Relaxed structures from a DFT study of Si on Al's site in AlN (P63mc)

They can include metastable forms and reference structures, such as a clean host or a free molecule. Learned potentials proposed many of the starting structures, and made any amorphous part.

A periodic cell (Al31N32Si, net moment 1 μB), relaxed in HSE06:
64
Lattice="7.7677 2.6908 -4.9791 -1.5535 8.0724 -4.9791 7.7677 2.6908 4.9791" pbc="T T T"
N 4.66 9.86 -8.037
N 7.762 9.861 -8.034
Al 3.091 8.969 -7.452
Al 6.216 8.949 -7.432
N 7.84 6.227 -5.587
N 4.608 6.308 -5.597
N 3.062 8.981 -5.552
N 9.317 8.965 -5.552
N 10.876 11.665 -5.552
N 6.22 8.909 -5.534
Al -0.042 7.203 -4.95
Al 3.084 7.187 -4.969
Al 9.351 7.18 -4.961
Al 4.66 9.834 -4.977
Al 7.756 9.853 -4.955
Al 10.872 9.867 -4.97
Al 12.439 12.528 -4.961
Al 4.766 4.549 -4.929
Si 7.598 4.582 -4.9
Al 6.211 7.051 -4.929
N 1.561 4.493 -3.081
N 7.79 4.471 -3.104
N 10.875 4.491 -3.055
N 3.108 7.174 -3.062
N 9.325 7.178 -3.058
N 12.439 7.172 -3.069
N 4.657 9.855 -3.081
N 10.862 9.873 -3.079
N 13.99 9.858 -3.069
N 4.655 4.474 -3.028
N 6.22 7.185 -3.029
N 7.758 9.887 -3.046
Al 3.101 3.588 -2.471
Al 6.209 3.581 -2.471
Al 9.345 3.573 -2.47
Al 1.554 6.276 -2.477
Al 4.667 6.274 -2.465
Al 7.77 6.285 -2.47
Al 10.893 6.287 -2.453
Al 3.109 8.969 -2.477
Al 6.21 8.973 -2.471
Al 9.313 8.982 -2.473
Al 12.418 8.975 -2.495
N 3.118 3.592 -0.569
N 6.235 3.572 -0.58
N 9.331 3.581 -0.576
N 14.061 6.24 -0.608
N 4.665 6.275 -0.565
N 7.791 6.267 -0.58
N 10.929 6.302 -0.555
N 6.215 8.956 -0.569
N 9.287 9.002 -0.573
N 1.398 0.986 -0.508
Al 3.062 1.815 0.029
Al 4.675 4.476 0.009
Al 7.782 4.476 0.007
Al 10.879 4.5 0.024
Al 6.228 7.166 0.009
Al 9.349 7.191 0.002
N 7.761 4.488 1.892
N 10.851 4.482 1.933
Al 6.226 3.573 2.467
Al 9.286 3.607 2.532
Al 7.786 6.275 2.468

A periodic cell (Al31N32Si, charge -1), relaxed in HSE06:
64
Lattice="7.7677 2.6908 -4.9791 -1.5535 8.0724 -4.9791 7.7677 2.6908 4.9791" pbc="T T T"
N 4.663 9.894 -8.052
N 7.771 9.884 -8.054
Al 3.111 8.977 -7.455
Al 6.214 8.989 -7.457
N 7.757 6.226 -5.698
N 4.654 6.282 -5.554
N 3.077 8.947 -5.557
N 9.328 8.927 -5.553
N 6.217 8.951 -5.555
N 10.915 11.675 -5.553
Al 4.702 4.486 -4.987
Si 7.751 4.495 -5.017
Al 6.233 7.138 -4.987
Al 9.286 7.126 -4.983
Al -0.017 7.215 -4.987
Al 3.104 7.176 -4.957
Al 10.87 9.868 -4.975
Al 12.453 12.611 -4.983
Al 4.634 9.824 -4.949
Al 7.787 9.823 -4.94
N 1.585 4.504 -3.068
N 4.686 4.478 -3.077
N 10.861 4.471 -3.075
N 3.112 7.172 -3.056
N 6.232 7.156 -3.078
N 9.298 7.159 -3.073
N 12.386 7.194 -3.063
N 4.659 9.828 -3.067
N 7.762 9.833 -3.057
N 10.861 9.873 -3.074
N 13.943 9.893 -3.064
Al 3.121 3.597 -2.475
Al 1.552 6.279 -2.472
Al 4.677 6.268 -2.484
Al 10.857 6.268 -2.478
Al 3.105 8.969 -2.472
Al 6.213 8.952 -2.475
Al 9.315 8.961 -2.476
Al 12.413 8.978 -2.475
Al 6.222 3.593 -2.384
Al 9.33 3.582 -2.374
Al 7.766 6.265 -2.386
N 7.779 4.476 -2.133
N 1.495 0.93 -0.698
N 14.022 6.314 -0.717
N 3.077 3.579 -0.58
N 4.659 6.279 -0.583
N 10.892 6.284 -0.576
N 6.206 8.999 -0.58
N 9.325 9.005 -0.579
N 6.083 3.51 -0.464
N 9.464 3.505 -0.458
N 7.769 6.429 -0.465
Al 7.77 4.482 -0.218
Al 3.064 1.788 -0.007
Al 4.612 4.482 0.032
Al 10.921 4.489 0.039
Al 6.192 7.218 0.031
Al 9.344 7.218 0.029
N 7.764 4.486 1.775
N 10.9 4.506 1.922
Al 6.223 3.596 2.36
Al 9.302 3.598 2.375
Al 7.764 6.266 2.358

A periodic cell (Al31N32Si, charge -3), relaxed in HSE06:
64
Lattice="7.7677 2.6908 -4.9791 -1.5535 8.0724 -4.9791 7.7677 2.6908 4.9791" pbc="T T T"
N 7.776 9.84 -8.041
N 4.644 9.871 -8.037
Al 3.087 8.971 -7.425
Al 6.205 8.958 -7.44
N 7.717 6.484 -5.873
N 4.577 6.334 -5.608
N 9.347 8.918 -5.556
N 10.942 11.672 -5.551
N 3.1 8.972 -5.528
N 6.189 8.961 -5.541
Al 9.254 7.063 -4.972
Al 0.023 7.178 -4.988
Al 3.065 7.189 -4.972
Al 7.784 9.804 -4.965
Al 10.862 9.869 -4.973
Al 12.486 12.619 -4.966
Al 4.847 4.591 -4.91
Al 6.184 7.069 -4.925
Al 4.639 9.829 -4.918
Si 7.481 4.978 -4.82
N 1.595 4.497 -3.136
N 3.099 7.175 -3.057
N 7.759 9.82 -3.097
N 10.839 9.882 -3.083
N 13.917 9.892 -3.147
N 4.639 4.474 -3.008
N 10.879 4.474 -3.047
N 6.178 7.237 -2.988
N 9.319 7.17 -3.048
N 12.413 7.193 -3.047
N 4.658 9.865 -3.035
Al 3.084 3.58 -2.473
Al 1.555 6.244 -2.471
Al 7.738 6.169 -2.55
Al 4.664 6.274 -2.463
Al 10.879 6.276 -2.451
Al 3.118 8.973 -2.465
Al 9.3 8.96 -2.469
Al 12.399 8.993 -2.497
Al 9.35 3.549 -2.406
Al 6.217 8.997 -2.445
Al 6.147 3.546 -2.337
N 7.746 4.349 -2.237
N 1.744 0.731 -0.745
N 3.069 3.566 -0.578
N 4.64 6.265 -0.572
N 10.968 6.289 -0.565
N 14.1 6.318 -0.636
N 9.337 8.935 -0.583
N 6.223 8.989 -0.561
N 9.481 3.505 -0.496
N 7.783 6.349 -0.536
N 6.073 3.516 -0.445
Al 7.779 4.442 -0.253
Al 3.008 1.769 0.011
Al 4.594 4.471 0.048
Al 10.946 4.499 0.027
Al 6.208 7.191 -0.039
Al 9.375 7.161 -0.032
N 7.792 4.477 1.773
N 10.907 4.506 1.898
Al 7.759 6.291 2.274
Al 6.268 3.621 2.44
Al 9.331 3.573 2.441

A periodic cell (Al31N32Si, charge -2, net moment 1 μB), relaxed in HSE06:
64
Lattice="7.7677 2.6908 -4.9791 -1.5535 8.0724 -4.9791 7.7677 2.6908 4.9791" pbc="T T T"
N 4.643 9.867 -8.042
N 7.778 9.852 -8.047
Al 6.207 8.968 -7.451
Al 3.09 8.969 -7.431
N 7.754 6.38 -5.866
N 4.632 6.3 -5.574
N 9.337 8.921 -5.547
N 3.049 8.962 -5.531
N 6.199 8.954 -5.546
N 10.924 11.673 -5.539
Al 4.769 4.519 -4.95
Al 6.234 7.099 -4.972
Al 9.276 7.084 -4.959
Al -0.026 7.228 -4.98
Al 3.09 7.182 -4.955
Al 10.87 9.864 -4.97
Al 12.466 12.615 -4.974
Si 7.745 4.824 -4.915
Al 4.623 9.821 -4.927
Al 7.787 9.811 -4.935
N 1.597 4.505 -3.14
N 3.11 7.171 -3.05
N 6.216 7.182 -3.055
N 7.76 9.846 -3.05
N 10.853 9.878 -3.072
N 13.925 9.897 -3.136
N 4.67 4.473 -3.048
N 10.881 4.473 -3.038
N 9.329 7.185 -3.039
N 12.41 7.192 -3.048
N 4.665 9.841 -3.044
Al 7.775 6.127 -2.596
Al 3.101 3.599 -2.479
Al 1.558 6.25 -2.469
Al 4.678 6.269 -2.478
Al 10.876 6.277 -2.453
Al 3.12 8.968 -2.455
Al 6.221 8.956 -2.464
Al 9.31 8.968 -2.465
Al 12.412 8.986 -2.488
Al 6.166 3.542 -2.352
Al 9.379 3.534 -2.356
N 7.774 4.326 -2.225
N 1.442 0.945 -0.628
N 3.084 3.587 -0.588
N 4.653 6.27 -0.584
N 10.934 6.287 -0.561
N 14.084 6.329 -0.639
N 6.214 8.995 -0.575
N 9.309 9.013 -0.576
N 6.075 3.506 -0.456
N 9.478 3.501 -0.461
N 7.779 6.355 -0.546
Al 7.774 4.445 -0.255
Al 2.999 1.812 0.034
Al 4.609 4.479 0.043
Al 6.212 7.195 -0.037
Al 9.345 7.199 -0.04
Al 10.93 4.493 0.054
N 7.765 4.479 1.767
N 10.883 4.499 1.941
Al 7.761 6.292 2.257
Al 6.246 3.604 2.429
Al 9.282 3.604 2.439

A periodic cell (Al31N32Si, charge +1), relaxed in DD-RSH-CAM:
64
Lattice="7.7677 2.6908 -4.9791 -1.5535 8.0724 -4.9791 7.7677 2.6908 4.9791" pbc="T T T"
N 4.66 9.866 -8.05
N 7.76 9.869 -8.053
Al 3.101 8.966 -7.464
Al 6.214 8.964 -7.459
N 4.658 6.28 -5.565
N 3.088 8.971 -5.56
N 6.218 8.951 -5.557
N 9.308 8.958 -5.56
N 10.878 11.677 -5.56
N 7.769 6.171 -5.529
Al 4.661 4.503 -4.964
Si 7.768 4.485 -4.964
Al -0.016 7.168 -4.966
Al 3.101 7.178 -4.968
Al 6.198 7.165 -4.964
Al 9.334 7.171 -4.964
Al 4.657 9.862 -4.975
Al 7.762 9.867 -4.97
Al 10.871 9.868 -4.976
Al 12.439 12.546 -4.964
N 7.765 4.485 -3.179
N 1.545 4.482 -3.066
N 4.662 4.486 -3.073
N 10.867 4.488 -3.075
N 3.103 7.177 -3.067
N 6.212 7.172 -3.073
N 9.321 7.176 -3.071
N 12.436 7.171 -3.063
N 4.658 9.874 -3.066
N 7.763 9.876 -3.062
N 10.873 9.867 -3.076
N 13.989 9.861 -3.064
Al 3.106 3.589 -2.485
Al 6.201 3.579 -2.49
Al 9.332 3.58 -2.491
Al 1.55 6.279 -2.484
Al 4.656 6.28 -2.477
Al 7.768 6.293 -2.491
Al 10.879 6.281 -2.48
Al 3.104 8.971 -2.484
Al 6.212 8.968 -2.485
Al 9.321 8.976 -2.485
Al 12.425 8.97 -2.488
N 3.109 3.59 -0.584
N 6.226 3.587 -0.597
N 9.314 3.59 -0.597
N 4.66 6.278 -0.577
N 7.774 6.268 -0.598
N 10.892 6.283 -0.578
N 6.213 8.965 -0.584
N 9.309 8.983 -0.581
N 1.46 0.95 -0.55
N 14.075 6.33 -0.549
Al 3.105 1.812 0.013
Al 4.667 4.485 0.007
Al 7.769 4.484 0.006
Al 10.869 4.487 0.009
Al 6.216 7.168 0.006
Al 9.323 7.179 0.004
N 7.766 4.484 1.897
N 10.864 4.483 1.917
Al 6.226 3.593 2.483
Al 9.308 3.595 2.484
Al 7.768 6.264 2.481

A periodic cell (Al31N32Si, net moment 1 μB), relaxed in DD-RSH-CAM:
64
Lattice="7.7677 2.6908 -4.9791 -1.5535 8.0724 -4.9791 7.7677 2.6908 4.9791" pbc="T T T"
N 4.66 9.861 -8.038
N 7.762 9.861 -8.034
Al 3.091 8.969 -7.452
Al 6.216 8.949 -7.432
N 7.839 6.225 -5.584
N 4.607 6.309 -5.596
N 3.064 8.981 -5.553
N 9.317 8.965 -5.553
N 10.876 11.665 -5.552
N 6.22 8.911 -5.535
Al 3.084 7.188 -4.969
Al 9.351 7.179 -4.962
Al 4.66 9.835 -4.976
Al 7.756 9.853 -4.956
Al 10.872 9.867 -4.97
Al 12.44 12.529 -4.962
Al 4.764 4.55 -4.928
Si 7.602 4.579 -4.901
Al 6.209 7.052 -4.928
Al -0.041 7.201 -4.95
N 1.56 4.492 -3.081
N 7.79 4.471 -3.106
N 10.876 4.491 -3.055
N 3.108 7.174 -3.062
N 9.325 7.178 -3.059
N 12.439 7.172 -3.069
N 4.657 9.856 -3.08
N 10.862 9.873 -3.078
N 13.99 9.858 -3.069
N 4.653 4.474 -3.028
N 6.219 7.186 -3.028
N 7.758 9.886 -3.047
Al 3.101 3.588 -2.47
Al 6.208 3.581 -2.471
Al 9.345 3.573 -2.471
Al 1.554 6.275 -2.477
Al 4.667 6.274 -2.465
Al 7.769 6.286 -2.471
Al 10.892 6.287 -2.453
Al 3.11 8.969 -2.477
Al 6.21 8.974 -2.47
Al 9.312 8.982 -2.473
Al 12.418 8.975 -2.493
N 3.118 3.592 -0.568
N 6.234 3.573 -0.581
N 9.331 3.581 -0.577
N 14.063 6.243 -0.605
N 4.665 6.275 -0.565
N 7.79 6.267 -0.581
N 10.927 6.301 -0.556
N 6.215 8.956 -0.568
N 9.288 9 -0.574
N 1.401 0.985 -0.509
Al 3.065 1.815 0.03
Al 4.674 4.477 0.01
Al 7.781 4.476 0.007
Al 10.88 4.5 0.023
Al 6.227 7.166 0.01
Al 9.348 7.19 0.003
N 7.762 4.488 1.891
N 10.852 4.482 1.933
Al 6.226 3.573 2.469
Al 9.286 3.607 2.53
Al 7.786 6.274 2.469

A periodic cell (Al31N32Si, charge -1), relaxed in DD-RSH-CAM:
64
Lattice="7.7677 2.6908 -4.9791 -1.5535 8.0724 -4.9791 7.7677 2.6908 4.9791" pbc="T T T"
N 4.663 9.894 -8.051
N 7.771 9.884 -8.052
Al 3.11 8.978 -7.455
Al 6.213 8.989 -7.456
N 7.757 6.226 -5.699
N 4.654 6.282 -5.555
N 3.077 8.947 -5.557
N 9.329 8.927 -5.553
N 6.217 8.951 -5.555
N 10.915 11.674 -5.553
Al 4.701 4.486 -4.986
Si 7.752 4.495 -5.03
Al 6.232 7.139 -4.987
Al 9.288 7.127 -4.983
Al -0.018 7.214 -4.986
Al 3.104 7.176 -4.958
Al 10.871 9.868 -4.974
Al 12.454 12.609 -4.983
Al 4.633 9.826 -4.949
Al 7.788 9.824 -4.941
N 1.585 4.504 -3.069
N 4.686 4.478 -3.076
N 10.86 4.472 -3.073
N 3.112 7.172 -3.057
N 6.232 7.156 -3.076
N 9.298 7.158 -3.072
N 12.386 7.194 -3.065
N 4.659 9.828 -3.068
N 7.762 9.832 -3.059
N 10.861 9.873 -3.074
N 13.944 9.893 -3.065
Al 3.12 3.596 -2.476
Al 1.553 6.279 -2.472
Al 4.677 6.268 -2.483
Al 10.857 6.269 -2.477
Al 3.106 8.969 -2.472
Al 6.213 8.953 -2.476
Al 9.315 8.961 -2.476
Al 12.413 8.977 -2.476
Al 6.224 3.594 -2.38
Al 9.327 3.583 -2.371
Al 7.766 6.264 -2.382
N 7.778 4.477 -2.129
N 1.495 0.93 -0.701
N 14.022 6.314 -0.718
N 3.077 3.579 -0.581
N 4.66 6.278 -0.583
N 10.891 6.284 -0.576
N 6.206 8.999 -0.581
N 9.325 9.005 -0.578
N 6.082 3.51 -0.464
N 9.464 3.505 -0.459
N 7.769 6.43 -0.465
Al 7.77 4.482 -0.22
Al 3.064 1.789 -0.007
Al 4.612 4.48 0.032
Al 10.921 4.487 0.039
Al 6.194 7.218 0.031
Al 9.342 7.218 0.03
N 7.764 4.486 1.777
N 10.9 4.506 1.92
Al 6.222 3.595 2.36
Al 9.303 3.598 2.374
Al 7.765 6.267 2.359

A periodic cell (Al31N32Si, charge -2, net moment 1 μB), relaxed in DD-RSH-CAM:
64
Lattice="7.7677 2.6908 -4.9791 -1.5535 8.0724 -4.9791 7.7677 2.6908 4.9791" pbc="T T T"
N 4.644 9.869 -8.041
N 7.778 9.855 -8.046
Al 6.207 8.969 -7.451
Al 3.091 8.969 -7.432
N 7.755 6.381 -5.86
N 4.633 6.298 -5.574
N 9.337 8.925 -5.548
N 3.054 8.96 -5.533
N 6.2 8.958 -5.547
N 10.923 11.671 -5.541
Al 6.232 7.103 -4.974
Al 9.281 7.089 -4.962
Al -0.025 7.225 -4.98
Al 3.09 7.181 -4.957
Al 10.871 9.864 -4.969
Al 12.465 12.611 -4.974
Al 4.763 4.517 -4.95
Si 7.746 4.817 -4.936
Al 4.623 9.824 -4.926
Al 7.788 9.814 -4.935
N 1.596 4.504 -3.136
N 3.11 7.171 -3.052
N 6.215 7.181 -3.056
N 12.409 7.192 -3.051
N 7.761 9.844 -3.051
N 10.853 9.877 -3.072
N 13.927 9.896 -3.133
N 4.671 4.473 -3.046
N 10.879 4.473 -3.037
N 9.329 7.184 -3.041
N 4.665 9.84 -3.045
Al 7.774 6.13 -2.587
Al 3.102 3.599 -2.479
Al 1.557 6.251 -2.471
Al 4.677 6.269 -2.477
Al 10.876 6.277 -2.453
Al 3.119 8.968 -2.456
Al 6.221 8.955 -2.464
Al 9.31 8.967 -2.465
Al 12.412 8.985 -2.488
Al 9.375 3.536 -2.353
Al 6.17 3.544 -2.349
N 7.774 4.331 -2.22
N 1.452 0.942 -0.631
N 3.085 3.586 -0.588
N 4.654 6.27 -0.583
N 10.928 6.285 -0.562
N 14.075 6.326 -0.64
N 6.213 8.995 -0.576
N 9.311 9.011 -0.577
N 6.075 3.507 -0.457
N 9.476 3.502 -0.462
N 7.777 6.357 -0.538
Al 7.773 4.447 -0.255
Al 3.005 1.811 0.033
Al 4.61 4.478 0.042
Al 6.211 7.197 -0.032
Al 9.342 7.199 -0.034
Al 10.929 4.49 0.052
N 7.765 4.48 1.771
N 10.884 4.499 1.939
Al 7.761 6.293 2.264
Al 6.244 3.603 2.428
Al 9.284 3.602 2.436

A periodic cell (Al31N32Si, charge -3), relaxed in DD-RSH-CAM:
64
Lattice="7.7677 2.6908 -4.9791 -1.5535 8.0724 -4.9791 7.7677 2.6908 4.9791" pbc="T T T"
N 7.773 9.848 -8.044
N 4.647 9.88 -8.036
Al 3.087 8.975 -7.428
Al 6.205 8.963 -7.441
N 7.721 6.476 -5.851
N 4.582 6.335 -5.607
N 9.348 8.922 -5.562
N 10.942 11.671 -5.556
N 3.114 8.972 -5.532
N 6.193 8.959 -5.544
Al 9.262 7.077 -4.981
Al 3.068 7.189 -4.978
Al 7.784 9.806 -4.969
Al 10.863 9.87 -4.973
Al 12.485 12.617 -4.966
Al 4.836 4.592 -4.909
Al 6.189 7.066 -4.923
Al 4.645 9.826 -4.917
Si 7.456 4.956 -4.824
N 1.591 4.497 -3.125
N 3.096 7.178 -3.061
N 9.307 7.159 -3.06
N 12.408 7.196 -3.051
N 7.758 9.812 -3.106
N 10.839 9.88 -3.083
N 13.921 9.892 -3.137
N 4.636 4.477 -3.004
N 10.879 4.474 -3.048
N 6.173 7.235 -2.988
N 4.659 9.867 -3.035
Al 3.087 3.58 -2.474
Al 7.727 6.179 -2.523
Al 1.553 6.252 -2.476
Al 4.658 6.278 -2.462
Al 10.875 6.275 -2.455
Al 3.117 8.974 -2.469
Al 9.297 8.956 -2.471
Al 12.399 8.993 -2.494
Al 9.338 3.562 -2.409
Al 6.216 8.995 -2.448
Al 6.151 3.556 -2.328
N 7.743 4.371 -2.202
N 1.812 0.695 -0.781
N 3.067 3.564 -0.58
N 4.641 6.265 -0.57
N 10.957 6.287 -0.568
N 14.07 6.312 -0.648
N 9.344 8.923 -0.584
N 6.223 8.992 -0.563
N 9.482 3.504 -0.496
N 7.779 6.362 -0.526
N 6.072 3.512 -0.438
Al 7.778 4.449 -0.252
Al 3.018 1.762 0.007
Al 4.593 4.467 0.047
Al 10.945 4.497 0.022
Al 6.205 7.196 -0.027
Al 9.374 7.161 -0.019
Al 7.798 9.866 -0.015
N 7.794 4.478 1.779
N 10.911 4.511 1.888
Al 7.76 6.288 2.294
Al 6.264 3.622 2.435
Al 9.342 3.565 2.429
